Relaxed structures: FeSb2

The outermost plane of Sb on both faces of a (010) film of FeSb2 was replaced by P, As or Sn. The film has 12 atoms in its cell. They relaxed, at the in-plane lattice that an earlier step gave it.

A (010) film of FeSb2, about 13 Å thick, spin-polarized, relaxed in PBE (VASP):
12
Lattice="3.3128 0 0 0 5.7524 0 0 0 24.6516" pbc="T T F"
Sb 0 4.572 6.412
Fe 1.656 2.913 7.516
Sb 0 1.104 8.374
Sb 1.656 4.052 9.804
Fe 0 0.013 10.707
Sb 1.656 1.727 11.66
Sb 0 4.603 12.991
Fe 1.656 2.889 13.944
Sb 0 1.176 14.847
Sb 1.656 3.98 16.277
Fe 0 0.037 17.135
Sb 1.656 1.696 18.239

A (010) film of FeSb2, about 13 Å thick, with P for the outermost Sb, spin-polarized, relaxed in PBE (VASP):
12
Lattice="3.3128 0 0 0 5.7524 0 0 0 24.8271" pbc="T T F"
P 0 4.374 7.272
Fe 1.656 3.092 7.616
Sb 0 1.109 8.435
Sb 1.656 4.027 9.944
Fe 0 0.034 10.777
Sb 1.656 1.745 11.745
Sb 0 4.621 13.083
Fe 1.656 2.91 14.05
Sb 0 1.151 14.883
Sb 1.656 3.985 16.392
Fe 0 0.216 17.211
P 1.656 1.498 17.555

A (010) film of FeSb2, about 13 Å thick, with As for the outermost Sb, spin-polarized, relaxed in PBE (VASP):
12
Lattice="3.3128 0 0 0 5.7524 0 0 0 24.8271" pbc="T T F"
As 0 4.461 6.959
Fe 1.656 3.001 7.628
Sb 0 1.102 8.469
Sb 1.656 4.042 9.918
Fe 0 0.028 10.795
Sb 1.656 1.746 11.736
Sb 0 4.623 13.091
Fe 1.656 2.904 14.033
Sb 0 1.166 14.909
Sb 1.656 3.978 16.358
Fe 0 0.125 17.199
As 1.656 1.584 17.868

A (010) film of FeSb2, about 13 Å thick, with Sn for the outermost Sb, spin-polarized, relaxed in PBE (VASP):
12
Lattice="3.3128 0 0 0 5.7524 0 0 0 24.8271" pbc="T T F"
Sn 0 4.598 6.788
Fe 1.656 2.843 7.585
Sb 0 1.166 8.528
Sb 1.656 4.035 9.875
Fe 0 0.005 10.801
Sb 1.656 1.734 11.742
Sb 0 4.61 13.085
Fe 1.656 2.881 14.026
Sb 0 1.159 14.952
Sb 1.656 4.042 16.299
Fe 0 5.719 17.242
Sn 1.656 1.722 18.04
